Relaxed structures: In2GaAsSb2

The amount of Pb in In2GaAsSb2 was varied, by putting it in place of one In atom (next to 4 Sb) in cells of 36 and 12 atoms. In each cell the atoms and the lattice relaxed.

Pb substituting for In (next to 4 Sb) in In2GaAsSb2 (P3m1), 8.33% Pb, relaxed in PBEsol (VASP):
{"group": "P31m", "cell": {"a": 7.688, "c": 21.666}, "sites": [["As", "3c", 0, 0.3335, 0.626], ["As", "3c", 0, 0.6663, 0.4671], ["Ga", "3c", 0, 0.3334, 0.9899], ["Ga", "3c", 0, 0.6669, 0.8309], ["In", "1a", 0, 0, 0.6625], ["In", "2b", "1/3", "2/3", 0.1672], ["In", "2b", "1/3", "2/3", 0.6625], ["In", "3c", 0, 0.3331, 0.504], ["In", "3c", 0, 0.6642, 0.3461], ["Pb", "1a", 0, 0, 0.1641], ["Sb", "1a", 0, 0, 0.299], ["Sb", "1a", 0, 0, 0.7933], ["Sb", "2b", "1/3", "2/3", 0.2961], ["Sb", "2b", "1/3", "2/3", 0.7935], ["Sb", "3c", 0, 0.3458, 0.1129], ["Sb", "3c", 0, 0.6669, 0.9538]]}

Pb substituting for In (next to 4 Sb) in In2GaAsSb2 (P3m1), 25% Pb, spin-polarized, relaxed in PBEsol (VASP):
12
Lattice="2.2106 -3.8289 0 2.2106 3.8289 0 0 0 22.2709" pbc="T T T"
Sb 0 0 2.307
Pb 2.211 -1.276 3.718
Sb 2.211 -1.276 6.782
In 2.211 1.276 7.866
As 2.211 1.276 10.497
In 0 0 11.315
As 0 0 13.963
In 2.211 -1.276 14.783
Sb 2.211 -1.276 17.618
Ga 2.211 1.276 18.446
Sb 2.211 1.276 21.115
Ga 0 0 21.918
